HoMn16Co12 (I-43m)

The starting structure is that of CaMn28 (I-43m), with Ca replaced by Ho, and the Mn on one of its sites replaced by Co.

VASP relaxed the atoms and the lattice in PBE, with PBE PAW potentials (Mn_pv, Co, Ho_3), a 520 eV cutoff, Gaussian smearing of 0.1 eV and 4×4×4 k-points along the computed cell's own vectors. The spins are collinear and spin–orbit coupling is left out, so no moment has an orbital part. An atom's moment is the part within a sphere round it, so the atoms' moments needn't add up to the cell's. In a test, such moments on V to Ni lay typically 0.2 to 0.4 μB from measured ordered moments.

Computing times, on virtual CPUs of a shared Intel Xeon server
Method | k-points | Work | Runs | Total CPU time
PBE (VASP) | 4×4×4 | 1 cell of 29 atoms, relaxed | 3 | 2 h
A total includes any relaxation, mostly from another method's geometry, and further runs for band edges, spin states, other properties or references, whose cells and meshes can differ.

The 4f electrons of Ho are frozen in the core, as in Ho³⁺, so no computed moment includes theirs. By Hund's rules the free ion has 10 μB, from spin and orbit together, and a crystal's field can lower that. The PBE formation energy is against the pure elements, each relaxed by the same method, and has no fitted corrections. In a test on known compounds, such values lay typically 0.05 eV per atom from measured enthalpies, and over 0.18 in one case of ten.

The crystal is cubic, I-43m (No. 217), with a = 8.725 Å. These and the sites are of the conventional cell, and the computed one has 29 atoms.

Element | Site | Position | Spin moment in PBE, without the 4f electrons of Ho (μB)
Mn | 8c | 0.1874, 0.1874, 0.1874 | 2.91
Mn | 24g | 0.0895, 0.0895, 0.7137 | −0.12
Co | 24g | 0.1459, 0.1459, 0.4652 | 1.07
Ho | 2a | 0, 0, 0 | −0.07

Net spin moment of the 29-atom cell, without the 4f electrons of Ho: PBE gives 22.93 μB
Formation energy: PBE gives 0.097 eV/atom
Volume: PBE gives 11.45 Å³ per atom

In PBE the state given has parallel spins, and no gap or one of under 0.1 eV. Its spins started with sizes of 4 μB on Mn and 2.5 μB on Co. The crystal was relaxed from a start with parallel spins. No other order was tried, so the true one is left open. The relaxation kept the symmetry of the atoms and their starting spins. Any distortions of under 0.02 Å were then averaged out.

As the formation energy is positive, the crystal is unstable against its elements in this method.